Relaxed structures: Mo4SSeTe6

Biaxial strain was applied to Mo4SSeTe6 in the (0001) plane. Positive strain is tensile. Indices refer to the conventional cell of the ordered crystal (P3m1). The atoms and the rest of the lattice relaxed, so that the only stress is the imposed one.

Mo4SSeTe6 (P3m1), relaxed in LDA (GPAW):
{"group": "P3m1", "cell": {"a": 3.389, "c": 26.737}, "sites": [["Mo", "1a", 0, 0, 0.3668], ["Mo", "1a", 0, 0, 0.8852], ["Mo", "1b", "1/3", "2/3", 0.1309], ["Mo", "1b", "1/3", "2/3", 0.6256], ["S", "1a", 0, 0, 0.1844], ["Se", "1b", "1/3", "2/3", 0.9446], ["Te", "1a", 0, 0, 0.0619], ["Te", "1a", 0, 0, 0.5573], ["Te", "1a", 0, 0, 0.6935], ["Te", "1b", "1/3", "2/3", 0.2985], ["Te", "1b", "1/3", "2/3", 0.4347], ["Te", "1b", "1/3", "2/3", 0.8165]]}

Mo4SSeTe6 (P3m1), -1.6% biaxial strain in the (0001) plane, relaxed in r2SCAN+rVV10 (VASP):
{"group": "P3m1", "cell": {"a": 3.411, "c": 27.893}, "sites": [["Mo", "1a", 0, 0, 0.3662], ["Mo", "1a", 0, 0, 0.8856], ["Mo", "1b", "1/3", "2/3", 0.1309], ["Mo", "1b", "1/3", "2/3", 0.6255], ["S", "1a", 0, 0, 0.1829], ["Se", "1b", "1/3", "2/3", 0.9433], ["Te", "1a", 0, 0, 0.0638], ["Te", "1a", 0, 0, 0.5591], ["Te", "1a", 0, 0, 0.6917], ["Te", "1b", "1/3", "2/3", 0.2998], ["Te", "1b", "1/3", "2/3", 0.4324], ["Te", "1b", "1/3", "2/3", 0.8188]]}

Mo4SSeTe6 (P3m1), -1.6% biaxial strain in the (0001) plane, relaxed in rev-vdW-DF2 (VASP):
{"group": "P3m1", "cell": {"a": 3.402, "c": 27.629}, "sites": [["Mo", "1a", 0, 0, 0.3666], ["Mo", "1a", 0, 0, 0.8853], ["Mo", "1b", "1/3", "2/3", 0.131], ["Mo", "1b", "1/3", "2/3", 0.6255], ["S", "1a", 0, 0, 0.1839], ["Se", "1b", "1/3", "2/3", 0.9442], ["Te", "1a", 0, 0, 0.0626], ["Te", "1a", 0, 0, 0.5577], ["Te", "1a", 0, 0, 0.693], ["Te", "1b", "1/3", "2/3", 0.2989], ["Te", "1b", "1/3", "2/3", 0.4341], ["Te", "1b", "1/3", "2/3", 0.8172]]}

Mo4SSeTe6 (P3m1), -1.6% biaxial strain in the (0001) plane, relaxed in LDA (GPAW):
{"group": "P3m1", "cell": {"a": 3.335, "c": 26.963}, "sites": [["Mo", "1a", 0, 0, 0.3666], ["Mo", "1a", 0, 0, 0.8853], ["Mo", "1b", "1/3", "2/3", 0.131], ["Mo", "1b", "1/3", "2/3", 0.6256], ["S", "1a", 0, 0, 0.1847], ["Se", "1b", "1/3", "2/3", 0.9449], ["Te", "1a", 0, 0, 0.0617], ["Te", "1a", 0, 0, 0.5571], ["Te", "1a", 0, 0, 0.6938], ["Te", "1b", "1/3", "2/3", 0.2981], ["Te", "1b", "1/3", "2/3", 0.4348], ["Te", "1b", "1/3", "2/3", 0.8164]]}

Mo4SSeTe6 (P3m1), -0.8% biaxial strain in the (0001) plane, relaxed in r2SCAN+rVV10 (VASP):
{"group": "P3m1", "cell": {"a": 3.438, "c": 27.776}, "sites": [["Mo", "1a", 0, 0, 0.3664], ["Mo", "1a", 0, 0, 0.8855], ["Mo", "1b", "1/3", "2/3", 0.1308], ["Mo", "1b", "1/3", "2/3", 0.6255], ["S", "1a", 0, 0, 0.1828], ["Se", "1b", "1/3", "2/3", 0.9431], ["Te", "1a", 0, 0, 0.0638], ["Te", "1a", 0, 0, 0.5592], ["Te", "1a", 0, 0, 0.6916], ["Te", "1b", "1/3", "2/3", 0.3001], ["Te", "1b", "1/3", "2/3", 0.4324], ["Te", "1b", "1/3", "2/3", 0.8188]]}

Mo4SSeTe6 (P3m1), -0.8% biaxial strain in the (0001) plane, relaxed in rev-vdW-DF2 (VASP):
{"group": "P3m1", "cell": {"a": 3.429, "c": 27.51}, "sites": [["Mo", "1a", 0, 0, 0.3666], ["Mo", "1a", 0, 0, 0.8853], ["Mo", "1b", "1/3", "2/3", 0.131], ["Mo", "1b", "1/3", "2/3", 0.6255], ["S", "1a", 0, 0, 0.1839], ["Se", "1b", "1/3", "2/3", 0.9441], ["Te", "1a", 0, 0, 0.0626], ["Te", "1a", 0, 0, 0.5579], ["Te", "1a", 0, 0, 0.6928], ["Te", "1b", "1/3", "2/3", 0.299], ["Te", "1b", "1/3", "2/3", 0.434], ["Te", "1b", "1/3", "2/3", 0.8173]]}

Mo4SSeTe6 (P3m1), -0.8% biaxial strain in the (0001) plane, relaxed in LDA (GPAW):
{"group": "P3m1", "cell": {"a": 3.362, "c": 26.848}, "sites": [["Mo", "1a", 0, 0, 0.3667], ["Mo", "1a", 0, 0, 0.8853], ["Mo", "1b", "1/3", "2/3", 0.1309], ["Mo", "1b", "1/3", "2/3", 0.6256], ["S", "1a", 0, 0, 0.1845], ["Se", "1b", "1/3", "2/3", 0.9448], ["Te", "1a", 0, 0, 0.0618], ["Te", "1a", 0, 0, 0.5572], ["Te", "1a", 0, 0, 0.6936], ["Te", "1b", "1/3", "2/3", 0.2983], ["Te", "1b", "1/3", "2/3", 0.4348], ["Te", "1b", "1/3", "2/3", 0.8165]]}

Mo4SSeTe6 (P3m1), +0.8% biaxial strain in the (0001) plane, relaxed in r2SCAN+rVV10 (VASP):
{"group": "P3m1", "cell": {"a": 3.494, "c": 27.552}, "sites": [["Mo", "1a", 0, 0, 0.3663], ["Mo", "1a", 0, 0, 0.8855], ["Mo", "1b", "1/3", "2/3", 0.1309], ["Mo", "1b", "1/3", "2/3", 0.6255], ["S", "1a", 0, 0, 0.1827], ["Se", "1b", "1/3", "2/3", 0.943], ["Te", "1a", 0, 0, 0.0641], ["Te", "1a", 0, 0, 0.5594], ["Te", "1a", 0, 0, 0.6913], ["Te", "1b", "1/3", "2/3", 0.3003], ["Te", "1b", "1/3", "2/3", 0.4321], ["Te", "1b", "1/3", "2/3", 0.8191]]}

Mo4SSeTe6 (P3m1), +0.8% biaxial strain in the (0001) plane, relaxed in rev-vdW-DF2 (VASP):
{"group": "P3m1", "cell": {"a": 3.485, "c": 27.288}, "sites": [["Mo", "1a", 0, 0, 0.3666], ["Mo", "1a", 0, 0, 0.8853], ["Mo", "1b", "1/3", "2/3", 0.1311], ["Mo", "1b", "1/3", "2/3", 0.6255], ["S", "1a", 0, 0, 0.1836], ["Se", "1b", "1/3", "2/3", 0.9439], ["Te", "1a", 0, 0, 0.0629], ["Te", "1a", 0, 0, 0.5581], ["Te", "1a", 0, 0, 0.6926], ["Te", "1b", "1/3", "2/3", 0.2993], ["Te", "1b", "1/3", "2/3", 0.4337], ["Te", "1b", "1/3", "2/3", 0.8175]]}

Mo4SSeTe6 (P3m1), +0.8% biaxial strain in the (0001) plane, relaxed in LDA (GPAW):
{"group": "P3m1", "cell": {"a": 3.416, "c": 26.602}, "sites": [["Mo", "1a", 0, 0, 0.3663], ["Mo", "1a", 0, 0, 0.8854], ["Mo", "1b", "1/3", "2/3", 0.1315], ["Mo", "1b", "1/3", "2/3", 0.6254], ["S", "1a", 0, 0, 0.1846], ["Se", "1b", "1/3", "2/3", 0.9448], ["Te", "1a", 0, 0, 0.0624], ["Te", "1a", 0, 0, 0.5572], ["Te", "1a", 0, 0, 0.6932], ["Te", "1b", "1/3", "2/3", 0.2982], ["Te", "1b", "1/3", "2/3", 0.4342], ["Te", "1b", "1/3", "2/3", 0.8168]]}

Mo4SSeTe6 (P3m1), +1.6% biaxial strain in the (0001) plane, relaxed in r2SCAN+rVV10 (VASP):
{"group": "P3m1", "cell": {"a": 3.522, "c": 27.411}, "sites": [["Mo", "1a", 0, 0, 0.3658], ["Mo", "1a", 0, 0, 0.8857], ["Mo", "1b", "1/3", "2/3", 0.1314], ["Mo", "1b", "1/3", "2/3", 0.6253], ["S", "1a", 0, 0, 0.1829], ["Se", "1b", "1/3", "2/3", 0.9431], ["Te", "1a", 0, 0, 0.0646], ["Te", "1a", 0, 0, 0.5593], ["Te", "1a", 0, 0, 0.6911], ["Te", "1b", "1/3", "2/3", 0.2999], ["Te", "1b", "1/3", "2/3", 0.4316], ["Te", "1b", "1/3", "2/3", 0.8193]]}

Mo4SSeTe6 (P3m1), +1.6% biaxial strain in the (0001) plane, relaxed in rev-vdW-DF2 (VASP):
{"group": "P3m1", "cell": {"a": 3.512, "c": 27.166}, "sites": [["Mo", "1a", 0, 0, 0.3664], ["Mo", "1a", 0, 0, 0.8854], ["Mo", "1b", "1/3", "2/3", 0.1314], ["Mo", "1b", "1/3", "2/3", 0.6254], ["S", "1a", 0, 0, 0.1836], ["Se", "1b", "1/3", "2/3", 0.9439], ["Te", "1a", 0, 0, 0.0632], ["Te", "1a", 0, 0, 0.5581], ["Te", "1a", 0, 0, 0.6924], ["Te", "1b", "1/3", "2/3", 0.2992], ["Te", "1b", "1/3", "2/3", 0.4334], ["Te", "1b", "1/3", "2/3", 0.8176]]}

Mo4SSeTe6 (P3m1), +1.6% biaxial strain in the (0001) plane, relaxed in LDA (GPAW):
{"group": "P3m1", "cell": {"a": 3.443, "c": 26.487}, "sites": [["Mo", "1a", 0, 0, 0.3664], ["Mo", "1a", 0, 0, 0.8853], ["Mo", "1b", "1/3", "2/3", 0.1315], ["Mo", "1b", "1/3", "2/3", 0.6254], ["S", "1a", 0, 0, 0.1845], ["Se", "1b", "1/3", "2/3", 0.9446], ["Te", "1a", 0, 0, 0.0625], ["Te", "1a", 0, 0, 0.5573], ["Te", "1a", 0, 0, 0.6931], ["Te", "1b", "1/3", "2/3", 0.2984], ["Te", "1b", "1/3", "2/3", 0.4342], ["Te", "1b", "1/3", "2/3", 0.8168]]}

Mo4SSeTe6 (P3m1), +1.6% biaxial strain in the (0001) plane, other dimensions held, relaxed in r2SCAN+rVV10 (VASP):
{"group": "P3m1", "cell": {"a": 3.522, "c": 27.666}, "sites": [["Mo", "1a", 0, 0, 0.3658], ["Mo", "1a", 0, 0, 0.8857], ["Mo", "1b", "1/3", "2/3", 0.1314], ["Mo", "1b", "1/3", "2/3", 0.6253], ["S", "1a", 0, 0, 0.1825], ["Se", "1b", "1/3", "2/3", 0.9426], ["Te", "1a", 0, 0, 0.0652], ["Te", "1a", 0, 0, 0.5598], ["Te", "1a", 0, 0, 0.6905], ["Te", "1b", "1/3", "2/3", 0.3004], ["Te", "1b", "1/3", "2/3", 0.431], ["Te", "1b", "1/3", "2/3", 0.8198]]}

Mo4SSeTe6 (P3m1), +1.6% biaxial strain in the (0001) plane, other dimensions held, relaxed in rev-vdW-DF2 (VASP):
{"group": "P3m1", "cell": {"a": 3.512, "c": 27.413}, "sites": [["Mo", "1a", 0, 0, 0.3662], ["Mo", "1a", 0, 0, 0.8854], ["Mo", "1b", "1/3", "2/3", 0.1315], ["Mo", "1b", "1/3", "2/3", 0.6253], ["S", "1a", 0, 0, 0.1833], ["Se", "1b", "1/3", "2/3", 0.9435], ["Te", "1a", 0, 0, 0.0639], ["Te", "1a", 0, 0, 0.5586], ["Te", "1a", 0, 0, 0.6918], ["Te", "1b", "1/3", "2/3", 0.2995], ["Te", "1b", "1/3", "2/3", 0.4327], ["Te", "1b", "1/3", "2/3", 0.8183]]}

Mo4SSeTe6 (P3m1), +1.6% biaxial strain in the (0001) plane, other dimensions held, relaxed in LDA (GPAW):
{"group": "P3m1", "cell": {"a": 3.443, "c": 26.723}, "sites": [["Mo", "1a", 0, 0, 0.3663], ["Mo", "1a", 0, 0, 0.8853], ["Mo", "1b", "1/3", "2/3", 0.1316], ["Mo", "1b", "1/3", "2/3", 0.6253], ["S", "1a", 0, 0, 0.1842], ["Se", "1b", "1/3", "2/3", 0.9441], ["Te", "1a", 0, 0, 0.0632], ["Te", "1a", 0, 0, 0.5578], ["Te", "1a", 0, 0, 0.6925], ["Te", "1b", "1/3", "2/3", 0.2988], ["Te", "1b", "1/3", "2/3", 0.4335], ["Te", "1b", "1/3", "2/3", 0.8173]]}
